Relaxed structures: RuNi2Si6

Biaxial strain was applied to RuNi2Si6 in the (0001) plane. Positive strain is tensile. Indices refer to the conventional cell of the ordered crystal (P-3m1). On the cubic axes of the simpler crystal in which Ni and Ru aren't told apart, (0001) is of the type {111}. The atoms and the rest of the lattice relaxed, so that the only stress is the imposed one.

RuNi2Si6 (P-3m1), +0.8% biaxial strain in the (0001) plane, relaxed in PBEsol (VASP):
{"group": "P-3m1", "cell": {"a": 3.883, "c": 9.468}, "sites": [["Ni", "2d", "1/3", "2/3", 0.3414], ["Ru", "1a", 0, 0, 0], ["Si", "2c", 0, 0, 0.2557], ["Si", "2d", "1/3", "2/3", 0.092], ["Si", "2d", "1/3", "2/3", 0.5859]]}

RuNi2Si6 (P-3m1), +1.6% biaxial strain in the (0001) plane, relaxed in PBEsol (VASP):
{"group": "P-3m1", "cell": {"a": 3.914, "c": 9.419}, "sites": [["Ni", "2d", "1/3", "2/3", 0.3412], ["Ru", "1a", 0, 0, 0], ["Si", "2c", 0, 0, 0.2564], ["Si", "2d", "1/3", "2/3", 0.0903], ["Si", "2d", "1/3", "2/3", 0.5871]]}

RuNi2Si6 (P-3m1), +2.4% biaxial strain in the (0001) plane, relaxed in PBEsol (VASP):
{"group": "P-3m1", "cell": {"a": 3.945, "c": 9.374}, "sites": [["Ni", "2d", "1/3", "2/3", 0.341], ["Ru", "1a", 0, 0, 0], ["Si", "2c", 0, 0, 0.2571], ["Si", "2d", "1/3", "2/3", 0.0886], ["Si", "2d", "1/3", "2/3", 0.5881]]}

RuNi2Si6 (P-3m1), +2.4% biaxial strain in the (0001) plane, other dimensions held, relaxed in PBEsol (VASP):
{"group": "P-3m1", "cell": {"a": 3.945, "c": 9.522}, "sites": [["Ni", "2d", "1/3", "2/3", 0.341], ["Ru", "1a", 0, 0, 0], ["Si", "2c", 0, 0, 0.2557], ["Si", "2d", "1/3", "2/3", 0.09], ["Si", "2d", "1/3", "2/3", 0.5869]]}
